Computed properties of AuPTe2O8 (P2)

AuPTe2O8 was derived from AuSbW2O8 (P2; itself made from FeWO4 by substitution) by replacing W by Te, then replacing Sb by P.

How was it computed?
We optimised the atoms and lattice with plane-wave PBEsol in VASP, keeping the symmetry. We then ran the hybrid HSE06@PBE (GPAW) on the result.

Computing times, on virtual CPUs of a shared server
Method | k-points | One run
PBEsol (VASP) | 5×4×5 | not given
HSE06@PBE (GPAW) | 3×2×3 | 2.3 min on 4 CPUs
One run is the wall time to compute the 12-atom cell from scratch, at fixed geometry with those k-points, plus any analysis of its bands, orbitals and charges, which differs between methods.

An atom moved by 0.9 Å as the cell relaxed, so its bonds may not be those that it was built with. The cell's proportions changed by 26% as it relaxed. A machine-learned potential finds that this structure, once disturbed, distorts and gains at least 87 meV per atom. The HSE06@PBE k-mesh misses a band edge, which was reached by a step of 0.18 eV along the PBEsol bands. Spin-orbit coupling is left out of the properties listed below, though the crystal holds Te. The formation energy's elemental references include orthorhombic P.

Where are the atoms?
Monoclinic, P2 (No. 3), with a = 5.297 Å, b = 6.184 Å, c = 5.640 Å, β = 90.4°
O 2e (0.202, 0.629, 0.153), 2e (0.166, 0.368, 0.833), 2e (0.333, 0.103, 0.295), 2e (0.179, 0.946, 0.684)
P 1a (0, 0.522, 0)
Te 1d (1/2, 0.887, 1/2), 1b (0, 0.159, 1/2)
Au 1c (1/2, 0.340, 0)

P has 4 O at 1.52 to 1.61 Å.

What does the calculation predict?
Property | PBEsol | HSE06@PBE
Band gap (eV) | 0.35 | 1.11
Formation energy (eV/atom) | −1.087 | n/a
Volume per atom (Å³) | 15.39 | n/a

In PBEsol the gap is indirect; the valence edge is mainly O p; the conduction edge is mainly O p and Au d. The machine-learned potential MACE-MPA-0+D3(BJ) has no result, as it relaxes the crystal to another structure.